Relaxed structures: TiCo3

Films of TiCo3 with (111) faces were cut to different thicknesses. Each has the bulk's composition, and bare surfaces. The in-plane lattice was held at the bulk's, and all atoms relaxed.

The (111) surface of TiCo3 (Pm-3m), 4.1 Å film, spin-polarized, relaxed in PBEsol:
8
Lattice="5.0151 0 0 -2.5075 4.3432 0 0 0 15.0477" pbc="T T F"
Ti 2.508 1.448 6.454
Co 0 1.455 6.586
Co -1.248 3.616 6.586
Co 1.248 3.616 6.586
Co 1.26 0.727 8.462
Co 3.755 0.727 8.462
Co 2.508 2.889 8.462
Ti 0 2.895 8.593

The (111) surface of TiCo3 (Pm-3m), 6.1 Å film, spin-polarized, relaxed in PBEsol:
12
Lattice="5.0151 0 0 -2.5075 4.3432 0 0 0 17.0954" pbc="T T F"
Co 0 1.435 6.542
Ti 2.508 1.448 6.519
Co -1.264 3.625 6.542
Co 1.264 3.625 6.542
Co 1.254 0.724 8.548
Co 3.761 0.724 8.548
Ti 0 2.895 8.548
Co 2.508 2.895 8.548
Ti 0 0 10.576
Co 2.508 0.012 10.553
Co 1.264 2.165 10.553
Co 3.751 2.165 10.553

The (111) surface of TiCo3 (Pm-3m), 8.2 Å film, spin-polarized, relaxed in PBEsol:
16
Lattice="5.0151 0 0 -2.5075 4.3432 0 0 0 19.1431" pbc="T T F"
Ti 2.508 1.448 6.49
Co 0 1.436 6.551
Co -1.264 3.625 6.551
Co 1.264 3.625 6.551
Co 1.26 0.727 8.519
Co 3.756 0.727 8.519
Co 2.508 2.889 8.519
Ti 0 2.895 8.587
Ti 0 0 10.556
Co 2.508 0.007 10.625
Co 1.26 2.168 10.625
Co 3.756 2.168 10.625
Co 0 1.46 12.592
Co -1.243 3.613 12.592
Co 1.243 3.613 12.592
Ti 2.508 1.448 12.654

The (111) surface of TiCo3 (Pm-3m), 10.2 Å film, spin-polarized, relaxed in PBEsol:
20
Lattice="5.0151 0 0 -2.5075 4.3432 0 0 0 21.1908" pbc="T T F"
Co 0 1.435 6.543
Ti 2.508 1.448 6.485
Co -1.265 3.626 6.543
Co 1.265 3.626 6.543
Co 1.26 0.727 8.522
Co 3.755 0.727 8.522
Co 2.508 2.888 8.522
Ti 0 2.895 8.574
Ti 0 0 10.595
Co 2.508 0 10.595
Co -1.254 2.172 10.595
Co 1.254 2.172 10.595
Ti 2.508 1.448 12.617
Co 0 1.455 12.669
Co -1.248 3.616 12.669
Co 1.248 3.616 12.669
Co 1.243 0.718 14.647
Co 3.772 0.718 14.647
Co 2.508 2.908 14.647
Ti 0 2.895 14.706
